Relaxed structures: V2O5

The amount of Mg in V2O5 was varied, by putting it in place of one V atom in cells of 28 and 14 atoms. In each cell the atoms and the lattice relaxed.

Mg substituting for V in V2O5 (Pmmn), 12.5% Mg, spin-polarized, relaxed in r2SCAN (doubtful: the cell's symmetry or starting geometry may have kept it from a lower structure):
28
Lattice="-3.5451 -0.03 -4.4197 3.5451 -0.03 -4.4197 0 -11.6475 -0.0764" pbc="T T T"
O 0.01 -3.753 -8.743
O 1.773 -4.071 -6.598
O 0.18 -10.013 -6.529
O -0.024 -1.763 -6.43
V 0.013 -9.998 -4.96
Mg -1.773 -7.56 -4.861
V 0.002 -1.77 -4.857
O -1.773 -9.662 -4.7
O 0.119 -8.02 -4.544
O 3.426 -8.02 -4.544
O 1.773 -5.87 -4.497
O 1.773 -2.177 -4.394
O -1.773 -2.126 -4.36
O 0.033 -0.067 -4.393
O 3.512 -0.067 -4.393
O 1.773 -9.664 -4.34
O -0.01 -3.723 -4.323
O -1.773 -5.73 -4.179
V 1.773 -7.588 -4.012
V 1.773 -4.157 -3.95
V -1.773 -4.043 -3.761
O -1.773 -7.151 -2.658
O 1.773 -7.482 -2.4
O 1.773 -4.296 -2.382
O -0.18 -9.983 -2.109
O 0.024 -1.733 -2.01
V -0.013 -9.968 -0.54
V -0.002 -1.74 -0.437

Mg substituting for V in V2O5 (Pmmn), 12.5% Mg, spin-polarized, relaxed in PBEsol (doubtful: the cell's symmetry or starting geometry may have kept it from a lower structure):
28
Lattice="-3.5412 -0.0306 -4.5559 3.5412 -0.0306 -4.5559 0 -11.5631 -0.081" pbc="T T T"
O 0.008 -3.724 -8.995
O 1.771 -4.055 -6.828
O 0.175 -9.926 -6.668
O -0.037 -1.748 -6.575
V 0.011 -9.92 -5.094
Mg -1.771 -7.457 -5.116
V -0.002 -1.767 -4.999
O -1.771 -9.596 -4.85
O 0.087 -7.947 -4.633
O 3.454 -7.947 -4.633
O 1.771 -5.838 -4.635
O 1.771 -9.537 -4.497
O 1.771 -2.164 -4.542
O -1.771 -2.104 -4.487
O 0.054 -0.062 -4.518
O 3.487 -0.062 -4.518
O -0.008 -3.693 -4.44
O -1.771 -5.673 -4.315
V 1.771 -7.529 -4.121
V 1.771 -4.124 -4.072
V -1.771 -4.02 -3.861
O -1.771 -7.288 -2.988
O 1.771 -7.42 -2.506
O 1.771 -4.277 -2.503
O -0.175 -9.896 -2.112
O 0.037 -1.717 -2.019
V -0.011 -9.889 -0.538
V 0.002 -1.736 -0.443

Mg substituting for V in V2O5 (Pmmn), 12.5% Mg, spin-polarized, relaxed in r2SCAN+D3(BJ) (doubtful):
28
Lattice="-3.5196 -0.0728 -4.3337 3.5196 -0.0728 -4.3337 0 -11.7295 -0.1873" pbc="T T T"
O 0.043 -3.93 -8.533
O 0.232 -10.169 -6.591
O 1.76 -4.109 -6.382
O -0.041 -1.853 -6.284
V 0.048 -10.09 -5.031
O -1.76 -9.805 -4.769
Mg -1.76 -7.747 -4.838
O 0.159 -8.12 -4.729
V 0.021 -1.793 -4.708
O 1.76 -5.936 -4.419
O 1.76 -9.843 -4.346
O 0.039 -0.119 -4.326
O 3.48 -0.119 -4.326
O -0.043 -3.857 -4.199
O 1.76 -2.281 -4.245
O -1.76 -2.14 -4.157
V 1.76 -7.719 -4.091
O -1.76 -5.899 -3.986
V 1.76 -4.289 -3.828
V -1.76 -3.961 -3.616
O -1.76 -6.754 -2.969
O 1.76 -7.672 -2.476
O -0.232 -10.096 -2.258
O 1.76 -4.438 -2.257
O 0.041 -1.781 -1.95
V -0.048 -10.017 -0.697
O -0.159 -8.047 -0.395
V -0.021 -1.72 -0.374

Mg substituting for V in V2O5 (Pmmn), 25% Mg, spin-polarized, relaxed in r2SCAN:
14
Lattice="-3.4246 0 0 0 -0.4924 -4.7618 0 -11.9673 -1.268" pbc="T T T"
O 0 -4.385 -4.889
O -1.712 -2.645 -4.904
O -1.712 -6.393 -4.773
Mg -1.712 -9.109 -4.741
V -1.712 -4.486 -4.282
O -1.712 -7.271 -3.801
O 0 -9.771 -3.482
O -1.712 -4.508 -2.717
O 0 -1.984 -2.366
V 0 -10.077 -1.849
O -1.712 -10.308 -1.225
O 0 -8.496 -1.135
V 0 -1.73 -0.805
O 0 -0.07 -0.607

Mg substituting for V in V2O5 (Pmmn), 25% Mg, spin-polarized, relaxed in PBEsol:
14
Lattice="-3.4344 0 0 0 -0.4973 -4.8229 0 -11.9499 -1.2986" pbc="T T T"
O -1.717 -2.632 -4.952
O -1.717 -6.356 -4.85
O 0 -4.357 -4.935
Mg -1.717 -9.131 -4.821
V -1.717 -4.467 -4.335
O -1.717 -7.264 -3.913
O 0 -9.754 -3.536
O -1.717 -4.509 -2.766
O 0 -1.989 -2.355
V 0 -10.076 -1.901
O -1.717 -10.306 -1.303
O 0 -8.509 -1.145
V 0 -1.737 -0.791
O 0 -0.07 -0.598

Mg substituting for V in V2O5 (Pmmn), 25% Mg, spin-polarized, relaxed in r2SCAN+D3(BJ):
14
Lattice="-3.4204 0 0 0 -0.4895 -4.6581 0 -11.9006 -1.24" pbc="T T T"
O 0 -4.375 -4.761
O -1.71 -2.637 -4.785
Mg -1.71 -9.019 -4.676
O -1.71 -6.377 -4.634
V -1.71 -4.468 -4.154
O -1.71 -7.241 -3.647
O 0 -9.745 -3.471
O -1.71 -4.488 -2.588
O 0 -1.982 -2.349
V 0 -10.012 -1.835
O -1.71 -10.234 -1.211
O 0 -8.406 -1.178
V 0 -1.726 -0.787
O 0 -0.069 -0.591
